Relaxed structures: HfB2

In HfB2, one B atom in 16 was replaced by C, N or Cl. All runs used one cell of 24 atoms, in which the atoms and the lattice relaxed.

C substituting for B in HfB2 (P6/mmm), 1 in 16, relaxed in PBEsol (VASP):
{"group": "P-6m2", "cell": {"a": 6.214, "c": 6.916}, "sites": [["B", "1b", 0, 0, 0.5], ["B", "1e", "2/3", "1/3", 0], ["B", "1f", "2/3", "1/3", 0.5], ["B", "3j", 0.1643, 0.3285, 0], ["B", "3j", 0.501, 0.002, 0], ["B", "3k", 0.1666, 0.3332, 0.5], ["B", "3k", 0.5001, 0.0002, 0.5], ["C", "1a", 0, 0, 0], ["Hf", "2h", "1/3", "2/3", 0.2495], ["Hf", "6n", 0.3332, 0.1666, 0.2504]]}

N substituting for B in HfB2 (P6/mmm), 1 in 16, relaxed in PBEsol (VASP):
{"group": "P-6m2", "cell": {"a": 6.221, "c": 6.927}, "sites": [["B", "1b", 0, 0, 0.5], ["B", "1e", "2/3", "1/3", 0], ["B", "1f", "2/3", "1/3", 0.5], ["B", "3j", 0.1695, 0.3389, 0], ["B", "3j", 0.5013, 0.0027, 0], ["B", "3k", 0.0005, 0.5003, 0.5], ["B", "3k", 0.1667, 0.3334, 0.5], ["Hf", "2h", "1/3", "2/3", 0.2482], ["Hf", "6n", 0.3348, 0.1674, 0.2513], ["N", "1a", 0, 0, 0]]}

Cl substituting for B in HfB2 (P6/mmm), 1 in 16, relaxed in PBEsol (VASP):
{"group": "P-6m2", "cell": {"a": 6.374, "c": 6.955}, "sites": [["B", "1b", 0, 0, 0.5], ["B", "1e", "2/3", "1/3", 0], ["B", "1f", "2/3", "1/3", 0.5], ["B", "3j", 0.1956, 0.3912, 0], ["B", "3j", 0.5018, 0.0037, 0], ["B", "3k", 0.0005, 0.5002, 0.5], ["B", "3k", 0.1658, 0.3315, 0.5], ["Cl", "1a", 0, 0, 0], ["Hf", "2h", "1/3", "2/3", 0.2627], ["Hf", "6n", 0.3416, 0.1708, 0.2561]]}
